Relaxed structures: OsO2

Biaxial strain was applied to OsO2 in the (110) plane. Positive strain is tensile. The atoms and the rest of the lattice relaxed, so that the only stress is the imposed one.

OsO2 (P42/mnm), relaxed in PBE (VASP):
{"group": "P4_2/mnm", "cell": {"a": 4.524, "c": 3.215}, "sites": [["O", "4f", 0.1918, 0.8082, 0.5], ["Os", "2a", 0, 0, 0]]}

OsO2 (P42/mnm), -1.5% biaxial strain in the (110) plane, relaxed in PBEsol (our DFT code):
{"group": "Cmmm", "cell": {"a": 6.205, "b": 6.349, "c": 3.133}, "sites": [["O", "4h", 0.1914, 0, 0.5], ["O", "4i", 0, 0.3071, 0], ["Os", "2a", 0, 0, 0], ["Os", "2c", 0, 0.5, 0.5]]}

OsO2 (P42/mnm), -1.5% biaxial strain in the (110) plane, relaxed in PBE (VASP):
{"group": "Cmmm", "cell": {"a": 6.301, "b": 6.447, "c": 3.167}, "sites": [["O", "4h", 0.192, 0, 0.5], ["O", "4i", 0, 0.3067, 0], ["Os", "2a", 0, 0, 0], ["Os", "2c", 0, 0.5, 0.5]]}

OsO2 (P42/mnm), -1.5% biaxial strain in the (110) plane, relaxed in r2SCAN (our DFT code):
{"group": "Cmmm", "cell": {"a": 6.22, "b": 6.361, "c": 3.146}, "sites": [["O", "4h", 0.192, 0, 0.5], ["O", "4i", 0, 0.3066, 0], ["Os", "2a", 0, 0, 0], ["Os", "2c", 0, 0.5, 0.5]]}

OsO2 (P42/mnm), -3% biaxial strain in the (110) plane, relaxed in PBEsol (our DFT code):
{"group": "Cmmm", "cell": {"a": 6.111, "b": 6.403, "c": 3.085}, "sites": [["O", "4h", 0.1916, 0, 0.5], ["O", "4i", 0, 0.3052, 0], ["Os", "2a", 0, 0, 0], ["Os", "2c", 0, 0.5, 0.5]]}

OsO2 (P42/mnm), -3% biaxial strain in the (110) plane, relaxed in PBE (VASP):
{"group": "Cmmm", "cell": {"a": 6.206, "b": 6.502, "c": 3.119}, "sites": [["O", "4h", 0.1922, 0, 0.5], ["O", "4i", 0, 0.3048, 0], ["Os", "2a", 0, 0, 0], ["Os", "2c", 0, 0.5, 0.5]]}

OsO2 (P42/mnm), -3% biaxial strain in the (110) plane, relaxed in r2SCAN (our DFT code):
{"group": "Cmmm", "cell": {"a": 6.126, "b": 6.412, "c": 3.099}, "sites": [["O", "4h", 0.1922, 0, 0.5], ["O", "4i", 0, 0.3049, 0], ["Os", "2a", 0, 0, 0], ["Os", "2c", 0, 0.5, 0.5]]}

OsO2 (P42/mnm), -4.5% biaxial strain in the (110) plane, relaxed in PBEsol (our DFT code):
{"group": "Cmmm", "cell": {"a": 6.016, "b": 6.467, "c": 3.038}, "sites": [["O", "4h", 0.1918, 0, 0.5], ["O", "4i", 0, 0.3028, 0], ["Os", "2a", 0, 0, 0], ["Os", "2c", 0, 0.5, 0.5]]}

OsO2 (P42/mnm), -4.5% biaxial strain in the (110) plane, relaxed in PBE (VASP):
{"group": "Cmmm", "cell": {"a": 6.11, "b": 6.567, "c": 3.071}, "sites": [["O", "4h", 0.1924, 0, 0.5], ["O", "4i", 0, 0.3024, 0], ["Os", "2a", 0, 0, 0], ["Os", "2c", 0, 0.5, 0.5]]}

OsO2 (P42/mnm), -4.5% biaxial strain in the (110) plane, relaxed in r2SCAN (our DFT code):
{"group": "Cmmm", "cell": {"a": 6.031, "b": 6.468, "c": 3.051}, "sites": [["O", "4h", 0.1925, 0, 0.5], ["O", "4i", 0, 0.3029, 0], ["Os", "2a", 0, 0, 0], ["Os", "2c", 0, 0.5, 0.5]]}

OsO2 (P42/mnm), -4.5% biaxial strain in the (110) plane, other dimensions held, relaxed in PBEsol (our DFT code):
{"group": "Cmmm", "cell": {"a": 6.016, "b": 6.3, "c": 3.038}, "sites": [["O", "4h", 0.1917, 0, 0.5], ["O", "4i", 0, 0.3047, 0], ["Os", "2a", 0, 0, 0], ["Os", "2c", 0, 0.5, 0.5]]}

OsO2 (P42/mnm), -4.5% biaxial strain in the (110) plane, other dimensions held, relaxed in PBE (VASP):
{"group": "Cmmm", "cell": {"a": 6.11, "b": 6.397, "c": 3.071}, "sites": [["O", "4h", 0.1924, 0, 0.5], ["O", "4i", 0, 0.3042, 0], ["Os", "2a", 0, 0, 0], ["Os", "2c", 0, 0.5, 0.5]]}

OsO2 (P42/mnm), -4.5% biaxial strain in the (110) plane, other dimensions held, relaxed in r2SCAN (our DFT code):
{"group": "Cmmm", "cell": {"a": 6.031, "b": 6.315, "c": 3.051}, "sites": [["O", "4h", 0.1922, 0, 0.5], ["O", "4i", 0, 0.3044, 0], ["Os", "2a", 0, 0, 0], ["Os", "2c", 0, 0.5, 0.5]]}
